Relaxed structures: Zr4WC5

One point defect at a time was put into Zr4WC5: W-on-Zr antisite (site 1 of 2); Zr vacancy (site 2 of 2). The perfect cell has 30 atoms. Its lattice was held, and the atoms relaxed.

A neutral W-on-Zr antisite (site 1 of 2) in Zr4WC5 (R-3m), 30-atom cell, relaxed in PBEsol (Quantum ESPRESSO):
30
Lattice="-4.8703 -2.8119 0 4.8703 -2.8119 0 1.6234 0.9373 13.2754" pbc="T T T"
C -1.624 -2.811 0.029
C 1.624 -2.813 0.029
C -0.001 -0.001 0.018
Zr -3.236 -1.868 1.371
Zr 0 -1.89 1.37
Zr 3.234 -1.867 1.37
C -0.001 -3.837 2.792
C -1.548 -0.893 2.794
C 1.547 -0.894 2.792
W -0.003 -0.002 3.888
Zr -1.625 -2.813 4.15
Zr 1.622 -2.813 4.15
C -3.289 -1.899 5.414
C 3.29 -1.9 5.411
C 0 -1.825 5.411
W -0.001 -3.874 6.612
W -1.506 -0.87 6.609
W 1.514 -0.875 6.612
C -1.622 -2.812 7.765
C 1.624 -2.811 7.765
C 0 0 7.856
Zr -3.248 -1.875 9.19
Zr 0 -1.873 9.196
Zr 3.249 -1.876 9.196
C 0 -3.749 10.546
C -1.623 -0.937 10.546
C 1.624 -0.938 10.546
Zr -1.629 -2.808 11.927
Zr 1.624 -2.819 11.927
Zr 0.006 0.003 11.935

A neutral Zr vacancy (site 2 of 2) in Zr4WC5 (R-3m), 30-atom cell, relaxed in PBEsol (Quantum ESPRESSO):
29
Lattice="-4.8703 -2.8119 0 4.8703 -2.8119 0 1.6234 0.9373 13.2754" pbc="T T T"
Zr -3.246 -1.874 1.359
Zr 3.248 -1.875 1.359
C 0 -3.849 2.788
C 3.16 -3.7 2.788
C 1.709 -0.888 2.789
Zr -1.6 -2.799 4.031
Zr 1.598 -2.797 4.023
Zr 0 -0.03 4.023
C -0.001 -1.875 5.443
C 1.621 -4.684 5.466
C 3.248 -1.878 5.466
W 0.01 -3.75 6.625
W 3.251 -3.74 6.625
W 1.613 -0.943 6.643
C -1.623 -2.812 7.819
C 1.619 -2.805 7.825
C 0.003 -0.007 7.825
Zr 1.623 -4.674 9.206
Zr -0.011 -1.881 9.216
Zr 3.258 -1.881 9.206
C 0 -3.749 10.528
C -1.623 -0.937 10.528
C 1.623 -0.937 10.571
Zr -1.641 -2.822 11.955
Zr 1.624 -2.791 11.956
Zr 0.019 -0.01 11.956
C 1.624 -4.578 13.222
C -0.094 -1.929 13.224
C 3.341 -1.928 13.222
